Relaxed structures: Pt2AgGa

In Pt2AgGa, every Ag atom was replaced by Mg, Pd or Cd. Each began in the structure of Pt2AgGa, and the atoms and the lattice relaxed within its symmetry.

Pt2AgGa (P4/mmm), relaxed in WC (GPAW):
{"group": "P4/mmm", "cell": {"a": 2.889, "c": 7.31}, "sites": [["Ag", "1c", 0.5, 0.5, 0], ["Ga", "1d", 0.5, 0.5, 0.5], ["Pt", "2g", 0, 0, 0.2773]]}

Pt2AgGa (P4/mmm), relaxed in TM (VASP):
{"group": "P4/mmm", "cell": {"a": 2.882, "c": 7.29}, "sites": [["Ag", "1c", 0.5, 0.5, 0], ["Ga", "1d", 0.5, 0.5, 0.5], ["Pt", "2g", 0, 0, 0.2779]]}

Pt2AgGa (P4/mmm), relaxed in LAK (VASP):
{"group": "P4/mmm", "cell": {"a": 2.945, "c": 7.549}, "sites": [["Ag", "1c", 0.5, 0.5, 0], ["Ga", "1d", 0.5, 0.5, 0.5], ["Pt", "2g", 0, 0, 0.2869]]}

Pt2AgGa (P4/mmm), relaxed in HISS+SOC (our DFT code):
{"group": "P4/mmm", "cell": {"a": 2.881, "c": 7.36}, "sites": [["Ag", "1c", 0.5, 0.5, 0], ["Ga", "1d", 0.5, 0.5, 0.5], ["Pt", "2g", 0, 0, 0.283]]}

Pt2AgGa (P4/mmm), relaxed in AM05 (SIESTA):
{"group": "P4/mmm", "cell": {"a": 2.889, "c": 7.233}, "sites": [["Ag", "1c", 0.5, 0.5, 0], ["Ga", "1d", 0.5, 0.5, 0.5], ["Pt", "2g", 0, 0, 0.2767]]}

Pt2MgGa (P4/mmm), relaxed in WC (GPAW):
{"group": "P4/mmm", "cell": {"a": 2.91, "c": 7.163}, "sites": [["Ga", "1d", 0.5, 0.5, 0.5], ["Mg", "1c", 0.5, 0.5, 0], ["Pt", "2g", 0, 0, 0.2687]]}

Pt2MgGa (P4/mmm), relaxed in TM (VASP):
{"group": "P4/mmm", "cell": {"a": 2.885, "c": 7.201}, "sites": [["Ga", "1d", 0.5, 0.5, 0.5], ["Mg", "1c", 0.5, 0.5, 0], ["Pt", "2g", 0, 0, 0.2681]]}

Pt2MgGa (P4/mmm), relaxed in LAK (VASP):
{"group": "P4/mmm", "cell": {"a": 2.931, "c": 7.239}, "sites": [["Ga", "1d", 0.5, 0.5, 0.5], ["Mg", "1c", 0.5, 0.5, 0], ["Pt", "2g", 0, 0, 0.2671]]}

Pt2MgGa (P4/mmm), relaxed in HSE06 (our DFT code):
{"group": "P4/mmm", "cell": {"a": 2.9, "c": 7.2}, "sites": [["Ga", "1d", 0.5, 0.5, 0.5], ["Mg", "1c", 0.5, 0.5, 0], ["Pt", "2g", 0, 0, 0.2696]]}

Pt2MgGa (P4/mmm), relaxed in HISS+SOC (our DFT code):
{"group": "P4/mmm", "cell": {"a": 2.882, "c": 7.205}, "sites": [["Ga", "1d", 0.5, 0.5, 0.5], ["Mg", "1c", 0.5, 0.5, 0], ["Pt", "2g", 0, 0, 0.2709]]}

Pt2MgGa (P4/mmm), relaxed in AM05 (SIESTA):
{"group": "P4/mmm", "cell": {"a": 2.912, "c": 7.103}, "sites": [["Ga", "1d", 0.5, 0.5, 0.5], ["Mg", "1c", 0.5, 0.5, 0], ["Pt", "2g", 0, 0, 0.2686]]}

Pt2PdGa (P4/mmm), relaxed in PBEsol (our DFT code):
{"group": "P4/mmm", "cell": {"a": 2.828, "c": 7.29}, "sites": [["Ga", "1d", 0.5, 0.5, 0.5], ["Pd", "1c", 0.5, 0.5, 0], ["Pt", "2g", 0, 0, 0.2702]]}

Pt2PdGa (P4/mmm), relaxed in WC (GPAW):
{"group": "P4/mmm", "cell": {"a": 2.844, "c": 7.298}, "sites": [["Ga", "1d", 0.5, 0.5, 0.5], ["Pd", "1c", 0.5, 0.5, 0], ["Pt", "2g", 0, 0, 0.2696]]}

Pt2PdGa (P4/mmm), relaxed in TM (VASP):
{"group": "P4/mmm", "cell": {"a": 2.827, "c": 7.321}, "sites": [["Ga", "1d", 0.5, 0.5, 0.5], ["Pd", "1c", 0.5, 0.5, 0], ["Pt", "2g", 0, 0, 0.2701]]}

Pt2PdGa (P4/mmm), relaxed in LAK (VASP):
{"group": "P4/mmm", "cell": {"a": 2.902, "c": 7.443}, "sites": [["Ga", "1d", 0.5, 0.5, 0.5], ["Pd", "1c", 0.5, 0.5, 0], ["Pt", "2g", 0, 0, 0.2783]]}

Pt2PdGa (P4/mmm), relaxed in HSE06 (our DFT code):
{"group": "P4/mmm", "cell": {"a": 2.849, "c": 7.291}, "sites": [["Ga", "1d", 0.5, 0.5, 0.5], ["Pd", "1c", 0.5, 0.5, 0], ["Pt", "2g", 0, 0, 0.2739]]}

Pt2PdGa (P4/mmm), relaxed in HISS+SOC (our DFT code):
{"group": "P4/mmm", "cell": {"a": 2.83, "c": 7.308}, "sites": [["Ga", "1d", 0.5, 0.5, 0.5], ["Pd", "1c", 0.5, 0.5, 0], ["Pt", "2g", 0, 0, 0.2743]]}

Pt2PdGa (P4/mmm), relaxed in AM05 (SIESTA):
{"group": "P4/mmm", "cell": {"a": 2.841, "c": 7.223}, "sites": [["Ga", "1d", 0.5, 0.5, 0.5], ["Pd", "1c", 0.5, 0.5, 0], ["Pt", "2g", 0, 0, 0.269]]}

Pt2CdGa (P4/mmm), relaxed in PBEsol (our DFT code):
{"group": "P4/mmm", "cell": {"a": 2.894, "c": 7.441}, "sites": [["Cd", "1c", 0.5, 0.5, 0], ["Ga", "1d", 0.5, 0.5, 0.5], ["Pt", "2g", 0, 0, 0.2802]]}

Pt2CdGa (P4/mmm), relaxed in WC (GPAW):
{"group": "P4/mmm", "cell": {"a": 2.918, "c": 7.391}, "sites": [["Cd", "1c", 0.5, 0.5, 0], ["Ga", "1d", 0.5, 0.5, 0.5], ["Pt", "2g", 0, 0, 0.2796]]}

Pt2CdGa (P4/mmm), relaxed in TM (VASP):
{"group": "P4/mmm", "cell": {"a": 2.899, "c": 7.432}, "sites": [["Cd", "1c", 0.5, 0.5, 0], ["Ga", "1d", 0.5, 0.5, 0.5], ["Pt", "2g", 0, 0, 0.28]]}

Pt2CdGa (P4/mmm), relaxed in LAK (VASP):
{"group": "P4/mmm", "cell": {"a": 3.018, "c": 7.368}, "sites": [["Cd", "1c", 0.5, 0.5, 0], ["Ga", "1d", 0.5, 0.5, 0.5], ["Pt", "2g", 0, 0, 0.2882]]}

Pt2CdGa (P4/mmm), relaxed in HSE06 (our DFT code):
{"group": "P4/mmm", "cell": {"a": 2.916, "c": 7.469}, "sites": [["Cd", "1c", 0.5, 0.5, 0], ["Ga", "1d", 0.5, 0.5, 0.5], ["Pt", "2g", 0, 0, 0.2827]]}

Pt2CdGa (P4/mmm), relaxed in HISS+SOC (our DFT code):
{"group": "P4/mmm", "cell": {"a": 2.902, "c": 7.435}, "sites": [["Cd", "1c", 0.5, 0.5, 0], ["Ga", "1d", 0.5, 0.5, 0.5], ["Pt", "2g", 0, 0, 0.2828]]}

Pt2CdGa (P4/mmm), relaxed in AM05 (SIESTA):
{"group": "P4/mmm", "cell": {"a": 2.934, "c": 7.232}, "sites": [["Cd", "1c", 0.5, 0.5, 0], ["Ga", "1d", 0.5, 0.5, 0.5], ["Pt", "2g", 0, 0, 0.2792]]}

Pt2MgGa (P4/mmm), held on the lattice of Pt2AgGa, relaxed in WC (GPAW):
{"group": "P4/mmm", "cell": {"a": 2.888, "c": 7.31}, "sites": [["Ga", "1d", 0.5, 0.5, 0.5], ["Mg", "1c", 0.5, 0.5, 0], ["Pt", "2g", 0, 0, 0.268]]}

Pt2MgGa (P4/mmm), held on the lattice of Pt2AgGa, relaxed in TM (VASP):
{"group": "P4/mmm", "cell": {"a": 2.882, "c": 7.29}, "sites": [["Ga", "1d", 0.5, 0.5, 0.5], ["Mg", "1c", 0.5, 0.5, 0], ["Pt", "2g", 0, 0, 0.2682]]}

Pt2MgGa (P4/mmm), held on the lattice of Pt2AgGa, relaxed in LAK (VASP):
{"group": "P4/mmm", "cell": {"a": 2.944, "c": 7.547}, "sites": [["Ga", "1d", 0.5, 0.5, 0.5], ["Mg", "1c", 0.5, 0.5, 0], ["Pt", "2g", 0, 0, 0.2688]]}

Pt2MgGa (P4/mmm), held on the lattice of Pt2AgGa, relaxed in HSE06 (our DFT code):
{"group": "P4/mmm", "cell": {"a": 2.897, "c": 7.359}, "sites": [["Ga", "1d", 0.5, 0.5, 0.5], ["Mg", "1c", 0.5, 0.5, 0], ["Pt", "2g", 0, 0, 0.2699]]}

Pt2MgGa (P4/mmm), held on the lattice of Pt2AgGa, relaxed in HISS+SOC (our DFT code):
{"group": "P4/mmm", "cell": {"a": 2.882, "c": 7.36}, "sites": [["Ga", "1d", 0.5, 0.5, 0.5], ["Mg", "1c", 0.5, 0.5, 0], ["Pt", "2g", 0, 0, 0.2713]]}

Pt2MgGa (P4/mmm), held on the lattice of Pt2AgGa, relaxed in AM05 (SIESTA):
{"group": "P4/mmm", "cell": {"a": 2.889, "c": 7.232}, "sites": [["Ga", "1d", 0.5, 0.5, 0.5], ["Mg", "1c", 0.5, 0.5, 0], ["Pt", "2g", 0, 0, 0.2677]]}
